Relaxed structures: MoVSe2Te2

In MoVSe2Te2, one V atom in 4 was replaced by Sc, Cr or Ta. All runs used one cell of 24 atoms, in which the atoms and the lattice relaxed.

MoVSe2Te2 (P3m1), spin-polarized, relaxed in r2SCAN+rVV10:
{"group": "P3m1", "cell": {"a": 3.447, "c": 13.497}, "sites": [["Mo", "1a", 0, 0, 0.2324], ["Se", "1a", 0, 0, 0.88], ["Se", "1b", "1/3", "2/3", 0.1145], ["Te", "1a", 0, 0, 0.6344], ["Te", "1b", "1/3", "2/3", 0.3691], ["V", "1b", "1/3", "2/3", 0.7696]]}

MoVSe2Te2 (P3m1), spin-polarized, relaxed in rVV10:
{"group": "P3m1", "cell": {"a": 3.494, "c": 13.518}, "sites": [["Mo", "1a", 0, 0, 0.7682], ["Se", "1a", 0, 0, 0.1183], ["Se", "1c", "2/3", "1/3", 0.8881], ["Te", "1a", 0, 0, 0.3668], ["Te", "1c", "2/3", "1/3", 0.6291], ["V", "1c", "2/3", "1/3", 0.2295]]}

Sc substituting for V in MoVSe2Te2 (P3m1), 1 in 4, spin-polarized, relaxed in r2SCAN+rVV10:
{"group": "P3m1", "cell": {"a": 6.945, "c": 13.564}, "sites": [["Mo", "1b", "1/3", "2/3", 0.2309], ["Mo", "3d", 0.3334, 0.1667, 0.2312], ["Sc", "1a", 0, 0, 0.776], ["Se", "1a", 0, 0, 0.1149], ["Se", "1b", "1/3", "2/3", 0.8786], ["Se", "3d", 0.3487, 0.1744, 0.8862], ["Se", "3d", 0.5001, 0.0002, 0.1147], ["Te", "1a", 0, 0, 0.3667], ["Te", "1b", "1/3", "2/3", 0.6381], ["Te", "3d", 0.0006, 0.5003, 0.3665], ["Te", "3d", 0.3475, 0.1737, 0.6268], ["V", "3d", 0.5026, 0.0051, 0.7729]]}

Sc substituting for V in MoVSe2Te2 (P3m1), 1 in 4, spin-polarized, relaxed in rVV10:
{"group": "P3m1", "cell": {"a": 7.06, "c": 13.551}, "sites": [["Mo", "1b", "1/3", "2/3", 0.2314], ["Mo", "3d", 0.3334, 0.1667, 0.2316], ["Sc", "1a", 0, 0, 0.7775], ["Se", "1a", 0, 0, 0.1132], ["Se", "1b", "1/3", "2/3", 0.8776], ["Se", "3d", 0.0002, 0.5001, 0.113], ["Se", "3d", 0.351, 0.1755, 0.8862], ["Te", "1a", 0, 0, 0.3694], ["Te", "1b", "1/3", "2/3", 0.6361], ["Te", "3d", 0.0004, 0.5002, 0.3694], ["Te", "3d", 0.3443, 0.1721, 0.627], ["V", "3d", 0.503, 0.006, 0.7711]]}

Cr substituting for V in MoVSe2Te2 (P3m1), 1 in 4, spin-polarized, relaxed in r2SCAN+rVV10:
{"group": "P3m1", "cell": {"a": 6.921, "c": 13.445}, "sites": [["Cr", "1a", 0, 0, 0.7692], ["Mo", "1b", "1/3", "2/3", 0.2322], ["Mo", "3d", 0.3332, 0.1666, 0.2322], ["Se", "1a", 0, 0, 0.1142], ["Se", "1b", "1/3", "2/3", 0.8808], ["Se", "3d", 0.3331, 0.1666, 0.8791], ["Se", "3d", 0.5, 0.0001, 0.1141], ["Te", "1a", 0, 0, 0.3691], ["Te", "1b", "1/3", "2/3", 0.6346], ["Te", "3d", 0.3324, 0.1662, 0.635], ["Te", "3d", 0.5, 0, 0.369], ["V", "3d", 0.0007, 0.5003, 0.7705]]}

Cr substituting for V in MoVSe2Te2 (P3m1), 1 in 4, spin-polarized, relaxed in rVV10:
{"group": "P3m1", "cell": {"a": 6.973, "c": 13.502}, "sites": [["Cr", "1a", 0, 0, 0.7688], ["Mo", "1b", "1/3", "2/3", 0.232], ["Mo", "3d", 0.3332, 0.1666, 0.2318], ["Se", "1a", 0, 0, 0.1116], ["Se", "1b", "1/3", "2/3", 0.8827], ["Se", "3d", 0.0001, 0.5001, 0.1117], ["Se", "3d", 0.333, 0.1665, 0.8802], ["Te", "1a", 0, 0, 0.3714], ["Te", "1b", "1/3", "2/3", 0.6325], ["Te", "3d", 0.3324, 0.1662, 0.6346], ["Te", "3d", 0.5001, 0.0002, 0.3713], ["V", "3d", 0.0033, 0.5017, 0.7708]]}

Ta substituting for V in MoVSe2Te2 (P3m1), 1 in 4, spin-polarized, relaxed in r2SCAN+rVV10:
{"group": "P3m1", "cell": {"a": 6.928, "c": 13.547}, "sites": [["Mo", "1b", "1/3", "2/3", 0.2329], ["Mo", "3d", 0.3333, 0.1667, 0.2329], ["Se", "1a", 0, 0, 0.1157], ["Se", "1b", "1/3", "2/3", 0.8776], ["Se", "3d", 0.0001, 0.5, 0.1158], ["Se", "3d", 0.3417, 0.1708, 0.8827], ["Ta", "1a", 0, 0, 0.7732], ["Te", "1a", 0, 0, 0.3686], ["Te", "1b", "1/3", "2/3", 0.6335], ["Te", "3d", 0.0001, 0.5, 0.3686], ["Te", "3d", 0.3374, 0.1687, 0.6319], ["V", "3d", 0.0004, 0.5002, 0.7677]]}

Ta substituting for V in MoVSe2Te2 (P3m1), 1 in 4, spin-polarized, relaxed in rVV10:
{"group": "P3m1", "cell": {"a": 7.025, "c": 13.55}, "sites": [["Mo", "1b", "1/3", "2/3", 0.2321], ["Mo", "3d", 0.3333, 0.1667, 0.2322], ["Se", "1a", 0, 0, 0.1131], ["Se", "1b", "1/3", "2/3", 0.8793], ["Se", "3d", 0.0001, 0.5, 0.1131], ["Se", "3d", 0.3423, 0.1712, 0.8846], ["Ta", "1a", 0, 0, 0.7732], ["Te", "1a", 0, 0, 0.3706], ["Te", "1b", "1/3", "2/3", 0.6327], ["Te", "3d", 0.0001, 0.5001, 0.3704], ["Te", "3d", 0.3383, 0.1691, 0.6305], ["V", "3d", 0.5002, 0.0004, 0.7688]]}
